Y2ScIn3Se6 (C2/m)

The starting structure is a calculated one from the Alexandria database (agm004628348).

How was it computed?
The geometry is from HSE06 (our DFT code, 420 eV cutoff) under symmetry constraints. Values from r2SCAN (our DFT code) and the machine-learned potential PET-OMat-S follow a separate relaxation.

Computing times, on virtual CPUs of a shared AMD EPYC server
Method | k-points | One run
HSE06 (our DFT code) | 4×4×3 | 62 s on 4 CPUs
HSE06 (VASP) | 2×2×2 | not given
r2SCAN (our DFT code) | 4×4×3 | 60 s on 1 CPU
r2SCAN+rVV10 (VASP) | 4×4×3 | not given
MS1 (VASP) | 4×4×3 | not given
HISS (our DFT code) | 2×2×2 | 73 s on 1 CPU
PET-OMat-S | n/a | under 1 s on 1 CPU
One run is the wall time to compute the 12-atom cell from scratch, at fixed geometry with those k-points, plus any analysis of its bands, orbitals and charges, which differs between methods. Semilocal runs correct the energies, forces and stresses of HSE06 (VASP) and HISS (our DFT code) for a coarse k-mesh, and a single run's time leaves them out.

Where are the atoms?
{"space_group": "C2/m (No. 12)", "abc_angstrom": [7.051, 12.199, 8.065], "angles": [90, 106.9, 90], "sites": [["Sc", "2a", 0, 0, 0], ["Se", "4i", 0.7479, 0, 0.2062], ["Se", "8j", 0.2274, 0.1601, 0.2019], ["Y", "4g", 0, 0.3335, 0], ["In", "2d", 0, 0.5, 0.5], ["In", "4h", 0, 0.1696, 0.5]]}

Y has 6 Se at 2.86 to 2.87 Å; Sc has 6 Se at 2.74 to 2.76 Å; In has 6 Se at 3.26 to 3.33 Å.

What does the calculation predict?
Property | HSE06 | r2SCAN | PET-OMat-S
Band gap (eV) | 1.01 | 0.79 | n/a
Formation energy (eV/atom) | −1.432 | −1.462 | −1.276
Volume per atom (Å³) | 27.66 | 27.55 | 27.89
Bulk modulus (GPa) | n/a | n/a | 38
Harmonic-mean hole mass (m_e) | n/a | 0.22 | n/a
Shear modulus (GPa) | n/a | n/a | 21

In HSE06 the gap is indirect; the valence edge is mainly Se p and In s. PBEsol in our DFT code disagrees on the band gap, giving 0.21 eV. Local-orbital PBEsol in the program CP2K disagrees on the band gap, giving 0.49 eV.

What is known of its stability?
At 0 K, PBEsol in our DFT code finds no imaginary vibration at the zone centre.